Relaxed structures: HfN

In HfN, every Hf atom was replaced by Ti, V, Cr or In. Each began in the structure of HfN, and the atoms and the lattice relaxed within its symmetry.

TiN (Fm-3m), held on the lattice of HfN, relaxed in r2SCAN (VASP):
{"group": "Fm-3m", "cell": {"a": 4.511}, "sites": [["N", "4a", 0, 0, 0], ["Ti", "4b", 0, 0, 0.5]]}
